Monoclinic SiTeS4 from first principles

SiTeS4 was derived from SnTeS4 (P2/m) by replacing Sn by Si.

How was it computed?
Structure relaxed by r2SCAN+D3(BJ) in the program VASP. Relaxed separately: the hybrid HSE06+D3(BJ) (VASP) and rev-vdW-DF2 (Quantum ESPRESSO).

Computing times, on virtual CPUs of a shared Intel Xeon server
Method | k-points | One run
r2SCAN+D3(BJ) (VASP) | 4×7×5 | not given
rev-vdW-DF2 (Quantum ESPRESSO) | 4×7×5 | 3.4 min on 2 CPUs
MVS (VASP) | 4×7×5 | not given
HSE06+D3(BJ) (VASP) | 3×5×3 | not given
One run is the wall time to compute the 6-atom cell from scratch, at fixed geometry with those k-points, plus any analysis of its bands, orbitals and charges, which differs between methods. Semilocal runs correct the energies, forces and stresses of HSE06+D3(BJ) (VASP) for a coarse k-mesh, and a single run's time leaves them out.

Spin-orbit coupling is left out of the properties listed below, though the crystal holds Te. The formation energy's elemental references include the S8 molecule. HSE06+D3(BJ) (VASP): In tests on layered crystals, this functional made a layer's own lattice about 1% too small, and put the layers about 3% too close. The HSE06+D3(BJ) k-mesh is coarse, which can put its gap about 0.05 eV off.

What does the calculation predict?
Band gap (eV): r2SCAN+D3(BJ) gives 0.54, HSE06+D3(BJ) gives 0.69, rev-vdW-DF2 gives 0.45
Formation energy (eV/atom): r2SCAN+D3(BJ) gives −0.267, HSE06+D3(BJ) gives −0.292, rev-vdW-DF2 gives −0.291
Volume per atom (Å³): r2SCAN+D3(BJ) gives 21.48, HSE06+D3(BJ) gives 20.17, rev-vdW-DF2 gives 21.67
Bulk modulus (GPa): rev-vdW-DF2 gives 35
Harmonic-mean electron mass (m_e): r2SCAN+D3(BJ) gives 0.259, HSE06+D3(BJ) gives 0.243, rev-vdW-DF2 gives 0.254

In r2SCAN+D3(BJ) the gap is indirect; the valence edge is mainly S p; the conduction edge is mainly S p, Si s and Te p.

What is known of its stability?
At 0 K, r2SCAN+D3(BJ) finds no imaginary vibration at the zone centre.

Where are the atoms?
The crystal is monoclinic (P2/m). Its primitive cell in POSCAR format:
SiTeS4
1.0
6.2988 0 -0.062
0 3.485 0
-0.0776 0 5.8719
S Si Te
4 1 1
Direct
0.2914 0 0.2468
0.7086 0 0.7532
0.1331 0.5 0.7715
0.8669 0.5 0.2285
0 0 0
0.5 0.5 0